Relaxed structures from a DFT study of Pb on Y's site in Y2O3 (Ia-3)

They can include metastable forms and reference structures, such as a clean host or a free molecule. Learned potentials proposed many of the starting structures, and made any amorphous part.

A periodic cell (O48PbY31, charge +1), relaxed in r2SCAN:
80
Lattice="0 0 -10.6087 0 10.6087 0 10.6087 0 0" pbc="T T T"
Y 7.939 2.307 -10.604
Y 2.663 3.007 -10.589
O 3.821 1.383 -9.567
O 6.804 3.926 -9.572
O 1.49 6.702 -9.568
O 9.149 9.26 -9.631
O 9.627 1.458 -9.263
O 1.044 3.822 -9.228
O 6.345 6.807 -9.239
O 4.237 9.118 -9.234
O 1.347 9.629 -9.154
O 6.702 1.044 -9.118
O 3.925 4.263 -9.112
O 9.23 6.374 -9.119
Y 5.312 2.655 -8.301
Y 0.007 7.94 -8.303
Y 2.309 5.315 -7.955
Y 7.611 5.312 -7.958
Y 3.005 0.023 -7.948
Y 8.301 10.604 -7.941
Y 0.022 2.664 -7.605
Y 5.292 7.953 -7.614
O 1.382 1.044 -6.789
O 9.236 4.263 -6.81
O 3.92 6.35 -6.794
O 6.681 9.567 -6.811
O 4.261 1.498 -6.685
O 6.349 3.816 -6.69
O 1.038 6.807 -6.684
O 9.561 9.114 -6.705
O 9.117 1.378 -6.374
O 6.792 6.687 -6.355
O 1.497 3.926 -6.348
O 3.801 9.236 -6.348
Y 5.303 0 -5.309
Y 2.656 2.31 -5.298
Y 7.953 2.998 -5.317
Y -0.001 5.303 -5.308
Y 5.304 5.305 -5.307
Y 2.653 7.611 -5.297
Y 7.949 8.297 -5.314
Y -0.001 10.608 -5.308
O 6.805 1.371 -4.266
O 3.815 3.922 -4.26
O 9.112 6.681 -4.267
O 1.49 9.23 -4.239
O 1.044 1.492 -3.908
O 9.568 3.801 -3.928
O 4.256 6.792 -3.924
O 6.343 9.112 -3.931
O 3.926 1.039 -3.804
O 6.685 4.256 -3.819
O 1.37 6.345 -3.805
O 9.225 9.565 -3.824
Y 5.311 2.653 -2.999
Y 10.583 7.945 -3.008
Y 2.307 0.006 -2.672
Y 2.996 5.295 -2.656
Y 8.295 5.297 -2.661
Y 7.601 10.583 -2.665
Y 10.602 2.669 -2.31
Y 5.296 7.952 -2.314
O 9.26 0.979 -1.459
O 1.376 4.236 -1.495
O 6.679 6.343 -1.499
O 3.905 9.563 -1.495
O 6.373 1.493 -1.381
O 4.262 3.803 -1.375
O 9.564 6.785 -1.385
O 0.98 9.151 -1.35
O 1.457 1.347 -0.982
O 9.113 3.906 -1.048
O 3.801 6.683 -1.042
O 6.784 9.225 -1.045
Pb -0.001 0 -0.001
Y 5.303 0.002 -0.004
Y 5.301 5.304 -0.001
Y 10.607 5.303 -0.002
Y 7.945 7.602 -0.028
Y 2.669 8.301 -0.007

A periodic cell (O48PbY31, charge -1), relaxed in r2SCAN:
80
Lattice="0 0 -10.6087 0 10.6087 0 10.6087 0 0" pbc="T T T"
Y 7.952 7.597 -10.596
Y 2.668 8.267 -10.59
O 3.794 1.369 -9.571
O 6.78 3.922 -9.576
O 1.498 6.639 -9.574
O 8.981 9.136 -9.414
O 9.413 1.623 -9.155
O 1.049 3.785 -9.241
O 6.343 6.772 -9.23
O 4.31 9.111 -9.23
O 6.647 1.037 -9.122
O 3.932 4.258 -9.124
O 9.228 6.293 -9.122
O 1.465 9.404 -8.989
Y 5.296 2.639 -8.313
Y 10.587 7.937 -8.279
Y 8.275 0.018 -7.951
Y 2.307 5.286 -7.972
Y 7.61 5.282 -7.966
Y 3.006 10.585 -7.959
Y 10.592 2.651 -7.611
Y 5.325 7.953 -7.615
O 1.377 1.041 -6.825
O 9.225 4.262 -6.786
O 3.935 6.337 -6.815
O 6.684 9.563 -6.785
O 4.266 1.487 -6.688
O 6.345 3.796 -6.685
O 1.044 6.771 -6.689
O 9.571 9.109 -6.651
O 1.496 3.924 -6.352
O 9.119 1.377 -6.309
O 6.809 6.672 -6.35
O 3.832 9.216 -6.349
Y 2.648 2.298 -5.323
Y 7.962 2.995 -5.295
Y 0.003 5.299 -5.313
Y 5.307 5.298 -5.313
Y 2.654 7.6 -5.33
Y 7.968 8.299 -5.301
Y 0.004 10.603 -5.311
Y 5.308 10.602 -5.313
O 6.782 1.38 -4.276
O 3.807 3.925 -4.274
O 9.119 6.675 -4.27
O 1.497 9.217 -4.315
O 1.046 1.489 -3.971
O 9.571 3.827 -3.937
O 4.269 6.799 -3.94
O 6.349 9.11 -3.937
O 3.933 1.035 -3.841
O 6.68 4.26 -3.811
O 1.389 6.335 -3.838
O 9.238 9.557 -3.798
Y 5.291 2.644 -3.009
Y 0.02 7.945 -3.012
Y 7.609 0.013 -2.666
Y 3.003 5.316 -2.659
Y 8.307 5.309 -2.652
Y 2.34 10.579 -2.673
Y 0.026 2.66 -2.346
Y 5.318 7.957 -2.313
O 9.147 1.196 -1.638
O 1.387 4.301 -1.501
O 6.681 6.339 -1.5
O 1.203 8.977 -1.471
O 3.968 9.559 -1.504
O 6.303 1.485 -1.393
O 4.269 3.824 -1.396
O 9.565 6.812 -1.382
O 1.629 1.457 -1.207
O 9.116 3.959 -1.05
O 6.822 9.227 -1.054
O 3.833 6.675 -1.049
Y 7.944 2.33 -0.033
Y 2.659 2.998 -0.027
Y 0.002 5.298 -0.007
Y 5.306 5.298 -0.007
Pb 0.001 10.601 -0.009
Y 5.307 10.602 -0.008

A periodic cell (O48PbY31, charge -3), relaxed in r2SCAN:
80
Lattice="0 0 -10.6087 0 10.6087 0 10.6087 0 0" pbc="T T T"
Y 7.957 7.637 -10.575
Y 2.68 8.254 -10.569
Y 2.572 2.93 -10.522
Pb 0.356 0.356 -10.253
O 3.926 1.406 -9.614
O 6.769 3.931 -9.579
O 1.498 6.642 -9.578
O 8.866 9.089 -9.262
O 0.996 3.926 -9.203
O 6.322 6.774 -9.22
O 4.325 9.142 -9.227
O 6.642 1.03 -9.109
O 9.26 1.734 -9.092
O 3.914 4.262 -9.093
O 9.208 6.29 -9.125
O 1.516 9.259 -8.873
Y 5.314 2.644 -8.318
Y 10.543 7.939 -8.265
Y 2.929 0.087 -8.037
Y 2.291 5.315 -7.965
Y 7.615 5.276 -7.964
Y 8.253 0.041 -7.927
Y 0.087 2.572 -7.679
Y 5.31 7.986 -7.609
O 9.228 4.273 -6.784
O 3.937 6.351 -6.802
O 6.673 9.576 -6.76
O 1.406 0.997 -6.683
O 4.262 1.515 -6.694
O 6.351 3.806 -6.672
O 1.03 6.771 -6.678
O 9.571 9.103 -6.599
O 9.142 1.383 -6.285
O 1.514 3.915 -6.347
O 6.806 6.679 -6.341
O 3.825 9.228 -6.336
Y 2.645 2.292 -5.295
Y 7.986 3.001 -5.297
Y -0.001 5.292 -5.324
Y 5.305 5.306 -5.304
Y 2.646 7.616 -5.332
Y 7.964 8.304 -5.281
Y 5.284 10.608 -5.317
Y 10.601 10.607 -5.273
O 6.774 1.389 -4.287
O 3.807 3.938 -4.258
O 9.115 6.674 -4.272
O 1.483 9.209 -4.319
O 1.032 1.5 -3.967
O 9.577 3.85 -3.935
O 4.267 6.806 -3.93
O 6.337 9.115 -3.934
O 3.931 1.031 -3.838
O 6.68 4.269 -3.804
O 1.39 6.322 -3.834
O 9.227 9.545 -3.771
Y 5.277 2.647 -2.994
Y 0.035 7.958 -2.972
Y 7.638 0.036 -2.651
Y 2.342 10.544 -2.67
Y 3.001 5.311 -2.623
Y 8.304 5.327 -2.644
Y 0.04 2.682 -2.356
Y 5.326 7.965 -2.305
O 9.092 1.345 -1.741
O 1.382 4.325 -1.468
O 6.674 6.337 -1.495
O 1.343 8.869 -1.518
O 4.009 9.572 -1.506
O 6.29 1.484 -1.4
O 4.272 3.824 -1.381
O 9.545 6.838 -1.381
O 1.734 1.517 -1.349
O 6.836 9.227 -1.065
O 9.103 4.01 -1.037
O 3.848 6.675 -1.032
Y 7.939 2.342 -0.066
Y 5.291 5.284 -0.002
Y 10.606 5.335 -0.007
Y 5.335 10.602 -0.003

A periodic cell (O48PbY31, charge -2, atomic moments summing to 0.5 μB), relaxed in r2SCAN:
80
Lattice="0 0 -10.6087 0 10.6087 0 10.6087 0 0" pbc="T T T"
Y 2.615 2.965 -10.582
Y 5.298 5.302 -10.603
Y 7.964 7.637 -10.577
Y 2.677 8.261 -10.569
Pb 0.191 0.192 -10.417
O 3.859 1.39 -9.588
O 6.769 3.938 -9.571
O 1.498 6.633 -9.573
O 8.952 9.145 -9.339
O 1.021 3.86 -9.219
O 6.336 6.787 -9.217
O 4.322 9.13 -9.225
O 6.633 1.036 -9.11
O 9.29 1.708 -9.105
O 3.92 4.264 -9.102
O 9.213 6.299 -9.118
O 1.501 9.29 -8.901
Y 5.302 2.647 -8.31
Y 10.56 7.931 -8.257
Y 2.964 0.026 -7.994
Y 2.299 5.303 -7.962
Y 7.61 5.285 -7.958
Y 8.26 0.039 -7.931
Y 0.027 2.615 -7.644
Y 5.316 7.974 -7.603
O 9.235 4.269 -6.785
O 3.937 6.348 -6.801
O 6.678 9.572 -6.766
O 1.39 1.021 -6.749
O 4.264 1.506 -6.689
O 6.348 3.806 -6.672
O 1.039 6.77 -6.671
O 9.565 9.107 -6.616
O 9.131 1.385 -6.286
O 1.505 3.921 -6.345
O 6.81 6.681 -6.336
O 3.823 9.235 -6.34
Y 5.302 0.006 -5.31
Y 2.647 2.3 -5.307
Y 7.975 3.006 -5.292
Y 0.005 5.299 -5.307
Y 5.308 5.308 -5.301
Y 2.651 7.611 -5.323
Y 7.966 8.308 -5.279
Y 0 10.606 -5.29
O 6.787 1.392 -4.274
O 3.807 3.938 -4.261
O 9.124 6.684 -4.263
O 1.49 9.214 -4.309
O 1.037 1.499 -3.976
O 9.573 3.843 -3.93
O 4.272 6.811 -3.928
O 6.346 9.123 -3.924
O 3.938 1.04 -3.839
O 6.681 4.273 -3.799
O 1.392 6.336 -3.822
O 9.237 9.559 -3.776
Y 5.286 2.652 -2.998
Y 0.033 7.965 -2.972
Y 2.352 10.562 -2.678
Y 7.637 0.033 -2.644
Y 3.007 5.318 -2.634
Y 8.308 5.329 -2.643
Y 0.039 2.677 -2.349
Y 5.329 7.966 -2.301
O 9.146 1.269 -1.654
O 1.384 4.322 -1.479
O 6.684 6.345 -1.486
O 1.269 8.956 -1.464
O 3.993 9.566 -1.502
O 6.299 1.492 -1.395
O 4.268 3.823 -1.374
O 9.558 6.832 -1.372
O 1.708 1.504 -1.319
O 6.832 9.237 -1.051
O 9.107 3.992 -1.043
O 3.843 6.679 -1.035
Y 5.319 0 -0.003
Y 7.931 2.351 -0.047
Y 10.606 5.319 -0.001

A periodic cell (O48PbY31, atomic moments summing to 0.9 μB), relaxed in r2SCAN:
80
Lattice="0 0 -10.6087 0 10.6087 0 10.6087 0 0" pbc="T T T"
Y 2.673 8.279 -10.607
O 3.81 1.374 -9.569
O 6.794 3.923 -9.575
O 1.497 6.666 -9.57
O 9.059 9.192 -9.514
O 9.509 1.546 -9.205
O 1.05 3.802 -9.236
O 6.348 6.786 -9.238
O 4.275 9.111 -9.235
O 6.675 1.04 -9.122
O 3.933 4.258 -9.12
O 9.23 6.33 -9.125
O 1.414 9.501 -9.065
Y 5.306 2.646 -8.306
Y 10.602 7.932 -8.293
Y 2.312 5.298 -7.964
Y 7.613 5.294 -7.964
Y 3.01 10.607 -7.955
Y 8.288 0.003 -7.946
Y 0.007 2.656 -7.609
Y 5.311 7.95 -7.619
O 1.383 1.042 -6.809
O 9.233 4.258 -6.8
O 3.931 6.342 -6.806
O 6.682 9.561 -6.8
O 4.266 1.491 -6.687
O 6.351 3.805 -6.689
O 1.044 6.785 -6.688
O 9.565 9.108 -6.68
O 1.5 3.924 -6.352
O 6.801 6.675 -6.356
O 3.82 9.224 -6.352
O 9.12 1.375 -6.343
Y 2.655 2.304 -5.313
Y 7.959 2.992 -5.309
Y 0.003 5.298 -5.312
Y 5.307 5.298 -5.312
Y 2.655 7.605 -5.317
Y 7.959 8.293 -5.311
Y 0.003 10.602 -5.312
Y 5.308 10.603 -5.312
O 6.795 1.373 -4.272
O 3.814 3.922 -4.269
O 9.115 6.673 -4.272
O 1.495 9.222 -4.28
O 1.049 1.489 -3.944
O 9.569 3.811 -3.937
O 4.263 6.792 -3.936
O 6.347 9.106 -3.938
O 3.932 1.036 -3.825
O 6.684 4.254 -3.819
O 1.382 6.339 -3.825
O 9.231 9.555 -3.815
Y 5.303 2.646 -3.006
Y 10.607 7.941 -3.015
Y 3.001 5.301 -2.661
Y 8.302 5.3 -2.66
Y 2.326 10.594 -2.679
Y 7.604 10.598 -2.67
Y 0.012 2.665 -2.331
Y 5.309 7.95 -2.318
O 9.2 1.096 -1.56
O 1.384 4.267 -1.499
O 6.681 6.338 -1.504
O 3.939 9.556 -1.503
O 6.339 1.486 -1.389
O 4.267 3.811 -1.387
O 9.564 6.795 -1.388
O 1.105 9.051 -1.419
O 1.554 1.405 -1.11
O 9.116 3.93 -1.055
O 3.82 6.673 -1.05
O 6.804 9.223 -1.055
Y 7.941 2.318 -0.016
Y 2.664 3.001 -0.004
Y 0.002 5.298 -0.007
Y 5.307 5.299 -0.007
Y 7.95 7.596 -0.012
Pb 0.003 10.603 -0.008
Y 5.307 10.603 -0.008

A periodic cell (O48PbY31, charge +1), relaxed in r2SCAN:
80
Lattice="0 0 -10.6087 0 10.6087 0 10.6087 0 0" pbc="T T T"
O 6.794 3.931 -9.571
O 1.489 6.704 -9.566
O 9.144 9.236 -9.566
O 3.753 1.355 -9.538
O 9.563 1.5 -9.234
O 1.037 3.822 -9.235
O 6.331 6.818 -9.232
O 4.243 9.154 -9.195
O 6.675 1.046 -9.122
O 3.923 4.255 -9.121
O 9.224 6.356 -9.106
O 1.423 9.617 -9.073
Y 5.319 2.671 -8.317
Y 10.606 7.947 -8.292
Pb 3.004 -0.001 -7.958
Y 8.304 0.002 -7.959
Y 2.305 5.306 -7.96
Y 7.611 5.303 -7.96
Y 10.603 2.664 -7.627
Y 5.316 7.937 -7.601
O 1.423 0.997 -6.846
O 9.224 4.256 -6.809
O 3.923 6.351 -6.795
O 6.676 9.561 -6.799
O 4.243 1.456 -6.723
O 6.33 3.792 -6.686
O 1.036 6.788 -6.683
O 9.562 9.11 -6.684
O 1.49 3.906 -6.354
O 6.795 6.677 -6.351
O 3.754 9.253 -6.378
O 9.146 1.373 -6.349
Y 2.654 2.311 -5.291
Y 7.961 2.992 -5.309
Y 5.302 5.302 -5.301
Y 10.603 5.295 -5.305
Y 2.63 7.595 -5.298
Y 7.96 8.292 -5.303
Y -0.001 10.582 -5.3
Y 5.325 10.603 -5.292
O 6.796 1.369 -4.273
O 3.808 3.92 -4.268
O 9.118 6.681 -4.262
O 1.494 9.223 -4.252
O 1.045 1.495 -3.955
O 9.562 3.806 -3.932
O 4.258 6.803 -3.93
O 6.342 9.116 -3.932
O 3.931 1.041 -3.823
O 6.681 4.256 -3.816
O 1.376 6.34 -3.813
O 9.233 9.566 -3.813
Y 5.304 2.657 -2.998
Y 10.607 7.949 -2.99
Y 2.312 0 -2.656
Y 7.617 -0.001 -2.653
Y 2.999 5.304 -2.654
Y 8.296 5.305 -2.655
Y 0 2.659 -2.318
Y 5.306 7.954 -2.311
O 9.233 1.043 -1.496
O 1.375 4.269 -1.496
O 6.68 6.352 -1.493
O 3.93 9.568 -1.486
O 6.342 1.495 -1.379
O 4.258 3.807 -1.377
O 9.561 6.802 -1.376
O 1.046 9.114 -1.355
O 1.494 1.384 -1.057
O 9.117 3.928 -1.047
O 3.808 6.69 -1.041
O 6.795 9.239 -1.036
Y 5.325 0.008 -0.019
Y 10.606 0.026 -0.01
Y 7.961 2.315 -0.005
Y 2.629 3.013 -0.012
Y 5.301 5.308 -0.006
Y 10.602 5.314 -0.003
Y 7.962 7.618 -0.001
Y 2.654 8.298 -0.017

A periodic cell (O48PbY31, charge -1), relaxed in r2SCAN:
80
Lattice="0 0 -10.6087 0 10.6087 0 10.6087 0 0" pbc="T T T"
Y 7.958 2.295 -10.606
Y 5.309 5.31 -10.601
Y 5.317 10.582 -10.603
O 3.948 1.473 -9.725
O 6.81 3.92 -9.57
O 1.503 6.645 -9.575
O 9.078 9.219 -9.564
O 4.361 8.966 -9.336
O 9.58 1.486 -9.234
O 1.049 3.801 -9.229
O 6.381 6.768 -9.222
O 1.282 9.452 -9.223
O 6.705 1.031 -9.113
O 3.933 4.279 -9.115
O 9.241 6.326 -9.127
Y 5.314 2.645 -8.313
Y 10.595 7.934 -8.305
Y 2.316 5.303 -7.955
Y 7.615 5.303 -7.954
Pb 2.963 10.602 -7.955
Y 8.311 10.607 -7.955
Y 10.597 2.671 -7.604
Y 5.315 7.961 -7.597
O 9.242 4.279 -6.785
O 3.933 6.329 -6.796
O 6.706 9.573 -6.798
O 1.282 1.151 -6.686
O 6.381 3.84 -6.69
O 1.048 6.803 -6.682
O 9.579 9.118 -6.677
O 4.366 1.646 -6.57
O 9.078 1.386 -6.346
O 1.502 3.958 -6.336
O 6.809 6.687 -6.341
O 3.942 9.138 -6.195
Y 5.318 0.024 -5.309
Y 10.596 0.021 -5.286
Y 2.657 2.324 -5.292
Y 7.954 3.006 -5.304
Y 0.01 5.311 -5.3
Y 5.308 5.295 -5.31
Y 2.669 7.603 -5.293
Y 7.958 8.31 -5.303
O 9.114 6.682 -4.261
O 1.488 9.235 -4.278
O 6.821 1.392 -4.237
O 3.819 3.936 -4.246
O 1.046 1.49 -3.882
O 9.573 3.812 -3.922
O 4.274 6.78 -3.919
O 6.368 9.12 -3.922
O 3.933 1.05 -3.787
O 6.689 4.265 -3.807
O 1.38 6.348 -3.8
O 9.231 9.561 -3.802
Y 5.312 2.648 -2.987
Y 0.003 7.958 -3.006
Y 3.006 5.303 -2.652
Y 8.31 5.303 -2.651
Y 7.615 10.606 -2.651
Y 2.311 10.607 -2.65
Y 0.006 2.647 -2.297
Y 5.314 7.957 -2.316
O 9.231 1.044 -1.5
O 1.38 4.259 -1.502
O 6.689 6.34 -1.495
O 3.932 9.553 -1.514
O 6.37 1.486 -1.382
O 4.275 3.828 -1.385
O 9.574 6.792 -1.38
O 1.047 9.114 -1.419
O 3.819 6.669 -1.058
O 6.821 9.212 -1.065
O 1.487 1.371 -1.022
O 9.114 3.921 -1.042
Y 2.671 3.003 -0.011
Y 0.009 5.294 -0.001
Y 7.955 7.6 -0.001
Y 2.656 8.281 -0.011
Y 10.595 10.584 -0.017

A periodic cell (O48PbY31, atomic moments summing to 0.9 μB), relaxed in r2SCAN:
80
Lattice="0 0 -10.6087 0 10.6087 0 10.6087 0 0" pbc="T T T"
O 3.857 1.421 -9.643
O 6.799 3.928 -9.572
O 1.488 6.677 -9.571
O 9.106 9.228 -9.568
O 4.302 9.047 -9.277
O 9.565 1.495 -9.237
O 1.038 3.814 -9.234
O 6.353 6.792 -9.229
O 1.335 9.531 -9.159
O 6.688 1.042 -9.12
O 3.924 4.269 -9.121
O 9.227 6.342 -9.12
Y 5.314 2.661 -8.316
Y 10.593 7.941 -8.298
Pb 2.987 0 -7.96
Y 8.303 0 -7.959
Y 2.306 5.305 -7.959
Y 7.609 5.304 -7.959
Y 10.593 2.668 -7.62
Y 5.314 7.948 -7.601
O 1.335 1.079 -6.759
O 9.227 4.267 -6.798
O 3.924 6.34 -6.796
O 6.689 9.567 -6.798
O 6.353 3.818 -6.689
O 1.038 6.795 -6.684
O 9.565 9.114 -6.68
O 4.301 1.563 -6.64
O 9.107 1.381 -6.349
O 1.488 3.932 -6.347
O 6.8 6.681 -6.347
O 3.857 9.189 -6.275
Y 5.319 0.01 -5.3
Y 2.648 2.322 -5.288
Y 7.953 2.999 -5.306
Y 5.301 5.301 -5.307
Y 10.605 5.304 -5.304
Y 2.644 7.6 -5.297
Y 7.955 8.3 -5.305
Y 10.593 10.605 -5.291
O 6.804 1.383 -4.254
O 3.809 3.93 -4.257
O 9.111 6.682 -4.262
O 1.484 9.229 -4.263
O 1.039 1.493 -3.921
O 9.561 3.812 -3.929
O 4.259 6.79 -3.926
O 6.35 9.118 -3.928
O 3.927 1.049 -3.805
O 6.679 4.261 -3.813
O 1.371 6.345 -3.808
O 9.225 9.561 -3.807
Y 5.304 2.654 -2.992
Y 10.604 7.954 -2.999
Y 2.307 0.001 -2.655
Y 7.611 0 -2.655
Y 2.995 5.304 -2.655
Y 8.297 5.305 -2.655
Y 10.604 2.655 -2.31
Y 5.304 7.955 -2.316
O 9.225 1.048 -1.502
O 1.371 4.265 -1.501
O 6.679 6.348 -1.496
O 3.926 9.56 -1.504
O 6.351 1.491 -1.381
O 4.26 3.819 -1.383
O 9.562 6.797 -1.38
O 1.039 9.116 -1.388
O 3.809 6.679 -1.052
O 6.804 9.226 -1.055
O 1.484 1.38 -1.046
O 9.111 3.927 -1.048
Y 10.592 0.004 -0.018
Y 7.955 2.308 -0.004
Y 2.644 3.01 -0.013
Y 5.301 5.309 -0.002
Y 10.604 5.304 -0.004
Y 7.953 7.609 -0.004
Y 2.648 8.287 -0.02
Y 5.319 10.6 -0.009

A periodic cell (O48PbY31, charge -2, atomic moments summing to 0.6 μB), relaxed in r2SCAN:
80
Lattice="0 0 -10.6087 0 10.6087 0 10.6087 0 0" pbc="T T T"
Y 5.208 5.396 -10.536
Y 2.748 8.205 -10.511
O 3.79 1.373 -9.596
O 6.76 3.943 -9.583
O 1.38 6.658 -9.638
O 8.992 9.157 -9.442
O 1.051 3.802 -9.265
O 6.657 1.048 -9.152
O 9.389 1.669 -9.15
O 6.425 6.8 -9.234
O 4.362 9.221 -9.236
O 3.918 4.173 -9.111
O 9.218 6.287 -9.141
O 1.491 9.386 -8.969
Y 5.304 2.635 -8.325
Y 10.576 7.934 -8.311
Y 2.367 5.383 -8.061
Y 8.271 0.025 -7.967
Y 7.611 5.282 -7.982
Y 3.024 10.595 -7.972
Y 5.229 7.872 -7.689
Y 0.005 2.674 -7.626
O 1.381 1.046 -6.843
O 9.231 4.268 -6.8
O 6.669 9.557 -6.825
O 4.275 1.483 -6.696
O 6.357 3.783 -6.688
O 3.923 6.277 -6.708
O 1.045 6.792 -6.715
O 9.562 9.114 -6.675
O 1.517 3.944 -6.371
O 6.792 6.663 -6.365
O 3.818 9.2 -6.36
O 9.126 1.381 -6.318
Y 2.649 2.307 -5.347
Y 7.97 2.994 -5.305
Y 0.019 5.303 -5.343
Y 5.319 5.288 -5.305
Y 2.655 7.589 -5.33
Y 7.949 8.298 -5.342
Y 0.006 10.599 -5.335
Y 5.312 10.582 -5.343
O 6.78 1.377 -4.298
O 3.814 3.909 -4.279
O 9.113 6.678 -4.296
O 1.492 9.216 -4.318
O 1.046 1.485 -3.993
O 9.582 3.831 -3.956
O 4.282 6.797 -3.95
O 6.353 9.106 -3.959
O 3.935 1.024 -3.853
O 1.385 6.334 -3.851
O 6.69 4.244 -3.809
O 9.24 9.557 -3.818
Y 5.286 2.649 -3.01
Y 0.025 7.946 -3.015
Y 7.615 0.016 -2.688
Y 3.004 5.307 -2.678
Y 8.293 5.318 -2.667
Y 2.351 10.556 -2.68
Y 0.029 2.658 -2.365
Y 5.318 7.955 -2.333
O 9.161 1.187 -1.649
O 1.375 4.296 -1.528
O 6.668 6.35 -1.501
O 1.206 8.963 -1.452
O 3.977 9.558 -1.507
O 6.32 1.501 -1.42
O 4.262 3.839 -1.393
O 9.554 6.807 -1.411
O 1.654 1.458 -1.244
O 3.811 6.688 -1.151
O 9.102 3.953 -1.086
O 6.83 9.241 -1.081
Y 5.313 0.018 -0.037
Y 7.935 2.35 -0.048
Y 2.662 3 -0.04
Y 10.59 5.288 -0.031
Y 7.96 7.607 -0.013
Pb 0.051 10.599 -0.012

A periodic cell (O96PbY63, charge +1), relaxed in r2SCAN:
160
Lattice="-10.6087 -10.6087 0 -10.6087 0 -10.6087 0 -10.6087 -10.6087" pbc="T T T"
O -12.066 -11.958 -20.237
O -14.866 -14.415 -19.843
O -17.291 -16.954 -19.721
Y -13.603 -15.911 -18.566
Y -12.916 -10.615 -18.547
Y -15.918 -13.263 -18.221
Y -10.584 -7.948 -18.209
O -17.293 -14.869 -17.404
O -14.532 -11.651 -17.412
O -9.225 -9.566 -17.401
O -16.954 -19.721 -17.292
O -14.869 -17.404 -17.294
O -11.657 -12.107 -17.311
O -19.721 -17.292 -16.954
O -14.422 -14.535 -16.96
O -12.103 -9.231 -16.983
Y -13.263 -18.221 -15.918
Y -15.912 -15.912 -15.912
Y -18.566 -13.604 -15.911
Y -13.264 -12.923 -15.912
Y -10.605 -10.612 -15.911
Y -7.954 -8.302 -15.903
O -14.414 -19.844 -14.866
O -17.403 -17.294 -14.869
O -12.104 -14.538 -14.871
O -9.119 -11.989 -14.872
O -14.417 -9.233 -14.873
O -11.65 -17.412 -14.533
O -16.96 -14.423 -14.534
O -14.87 -12.104 -14.538
O -9.569 -9.119 -14.536
O -11.651 -6.8 -14.537
O -14.534 -16.961 -14.422
O -19.843 -14.867 -14.414
O -9.233 -14.873 -14.417
O -11.987 -11.654 -14.429
O -6.68 -9.566 -14.418
Y -15.911 -18.566 -13.603
Y -10.61 -13.263 -13.602
Y -18.221 -15.918 -13.263
Y -12.922 -15.912 -13.264
Y -13.602 -10.611 -13.263
Y -8.302 -10.609 -13.259
Y -3.008 -10.634 -13.269
Y -12.915 -5.315 -13.263
Y -10.615 -18.547 -12.917
Y -15.912 -13.264 -12.922
Y -5.314 -13.263 -12.915
Y -10.608 -7.959 -12.915
O -11.957 -20.238 -12.066
O -9.231 -16.983 -12.103
O -14.538 -14.871 -12.104
O -17.311 -11.657 -12.107
O -6.681 -11.648 -12.098
O -11.988 -9.566 -12.102
O -9.228 -6.346 -12.098
O -11.654 -14.429 -11.987
O -20.237 -12.066 -11.958
O -9.566 -12.103 -11.988
O -14.871 -9.12 -11.989
O -4.234 -9.115 -11.986
O -6.344 -6.8 -11.984
O -11.651 -3.816 -11.992
O -12.107 -17.311 -11.657
O -17.412 -14.533 -11.65
O -6.8 -14.537 -11.651
O -14.429 -11.987 -11.654
O -3.816 -11.992 -11.651
O -9.114 -9.23 -11.651
O -12.098 -6.681 -11.648
Y -7.948 -18.21 -10.584
Y -10.612 -15.911 -10.605
Y -13.262 -13.602 -10.61
Y -18.547 -12.917 -10.614
Y -7.958 -12.915 -10.608
Y -15.911 -10.605 -10.612
Y -10.608 -10.609 -10.609
Y -5.306 -10.613 -10.605
Y -13.259 -8.303 -10.609
Y -2.67 -8.301 -10.603
Y -7.955 -7.615 -10.607
Y -10.605 -5.306 -10.613
Y -5.304 -5.304 -10.609
Y -13.269 -3.008 -10.634
O -9.119 -14.536 -9.569
O -12.102 -11.988 -9.566
O -17.401 -9.225 -9.566
O -6.788 -9.23 -9.564
O -14.417 -6.68 -9.566
O -3.805 -6.685 -9.567
O -9.11 -3.906 -9.56
O -0.98 -9.151 -9.259
O -9.566 -17.401 -9.225
O -14.873 -14.418 -9.233
O -16.983 -12.103 -9.231
O -6.346 -12.098 -9.229
O -11.651 -9.115 -9.229
O -9.563 -6.788 -9.23
O -9.26 -0.98 -9.151
O -11.989 -14.872 -9.119
O -9.229 -11.652 -9.115
O -14.536 -9.57 -9.119
O -3.906 -9.56 -9.11
O -6.679 -6.347 -9.113
O -11.986 -4.234 -9.114
Y -10.609 -13.259 -8.302
Y -15.903 -7.954 -8.302
Y -5.306 -7.954 -8.295
Y -10.602 -2.67 -8.3
Y -8.302 -15.903 -7.954
Y -12.915 -10.608 -7.959
Y -7.615 -10.607 -7.955
Y -8.294 -5.306 -7.953
Y -2.997 -5.299 -7.954
Y -18.21 -10.584 -7.948
Y -10.607 -7.955 -7.615
Y -5.306 -2.651 -7.614
O -14.537 -11.651 -6.8
O -9.23 -9.564 -6.788
O -1.374 -6.351 -6.803
O -11.984 -6.344 -6.8
O -6.683 -4.257 -6.795
O -9.566 -14.418 -6.68
O -11.648 -12.098 -6.681
O -6.346 -9.113 -6.679
O -4.257 -6.795 -6.683
O -9.566 -3.805 -6.684
O -6.803 -1.374 -6.351
O -6.8 -11.985 -6.344
O -12.098 -9.229 -6.346
O -9.113 -6.679 -6.346
O -3.814 -3.924 -6.348
Y -13.263 -12.915 -5.315
Y -10.612 -10.605 -5.306
Y -5.304 -10.609 -5.304
Y -7.953 -8.295 -5.306
Y -2.651 -7.614 -5.306
Y -10.608 -5.304 -5.304
Y -5.305 -5.306 -5.306
Y 0 -5.304 -5.304
Y -7.954 -2.997 -5.299
Y -5.304 0 -5.304
O -6.795 -6.683 -4.257
O -1.497 -3.926 -4.263
O -9.114 -11.986 -4.234
O -9.56 -9.11 -3.906
O -6.348 -3.814 -3.924
O -4.263 -1.497 -3.926
O -11.992 -11.651 -3.816
O -6.684 -9.566 -3.805
O -3.924 -6.348 -3.814
Y -10.633 -13.27 -3.008
Y -5.298 -7.954 -2.997
Y -8.3 -10.603 -2.67
Y -7.614 -5.306 -2.651
O -3.925 -4.263 -1.497
O -6.351 -6.803 -1.374
O -9.151 -9.26 -0.98
Y -5.304 -5.304 0
Pb 0 0 0
